Al2In2GaN5 (R-3m)

This crystal was built from Sc2In2GaN5 (R-3m; itself made from ScN by substitution) by replacing Sc by Al.

Method
The geometry is from r2SCAN (our DFT code, 500 eV cutoff) under symmetry constraints. Single-point runs followed with the hybrid HSE06 (VASP) and the hybrid DD-PBE0+SOC (our DFT code). Values from PBEsol (our DFT code) follow a separate relaxation.

Computing times, on virtual CPUs of a shared AMD EPYC server
Method | k-points | One run
r2SCAN (our DFT code) | 9×9×9 | 48 s on 1 CPU
PBEsol (our DFT code) | 9×9×9 | 26 s on 1 CPU
TPSS (VASP) | 9×9×9 | not given
TASK (VASP) | 9×9×9 | not given
DD-PBE0+SOC (our DFT code) | 5×5×5 | 60 s on 6 CPUs
HSE06 (VASP) | 5×5×5 | not given
One run is the wall time to compute the 10-atom cell from scratch, at fixed geometry with those k-points, plus any analysis of its bands, orbitals and charges, which differs between methods. One run of DD-PBE0+SOC (our DFT code) leaves out the run for its permittivity.

DD-PBE0 is a dielectric-dependent global hybrid on PBE, whose share of exact exchange is 1/ε∞. By the cell's electronic permittivity in r2SCAN, 1/ε∞ is 14.8%.

Properties
Band gap (eV): r2SCAN gives 2.21, HSE06 gives 2.88, PBEsol gives 1.53, DD-PBE0+SOC gives 2.76
Formation energy (eV/atom): r2SCAN gives −0.450, PBEsol gives −0.384
Volume per atom (Å³): r2SCAN gives 10.21, PBEsol gives 10.21
Mean static permittivity: r2SCAN gives 36.9, PBEsol gives 37.7
Bulk modulus (GPa): PBEsol gives 217
Harmonic-mean electron mass (m_e): PBEsol gives 0.290
Harmonic-mean hole mass (m_e): PBEsol gives 0.66

In r2SCAN the valence edge is mainly N p. TPSS in the program VASP disagrees on the harmonic-mean electron mass, giving 0.176 m_e.

Stability
At 0 K, r2SCAN finds no imaginary vibration at the zone centre.

Structure
The crystal is trigonal (R-3m). Its primitive cell in fractional coordinates:
a, b, c = 3.057, 3.057, 12.741 Å; α, β, γ = 90°, 96.89°, 120°
N 0 0.5 0.5
N 0.8169 0.9084 0.7253
N 0.6019 0.3009 0.9028
N 0.3981 0.6991 0.0972
N 0.1831 0.0916 0.2747
Al 0.2085 0.6042 0.8127
Al 0.7915 0.3958 0.1873
Ga 0 0 0
In 0.5928 0.7964 0.3892
In 0.4072 0.2036 0.6108

Al has 6 N at 2.08 to 2.10 Å; In has 6 N at 2.25 to 2.28 Å; Ga has 6 N at 2.15 Å.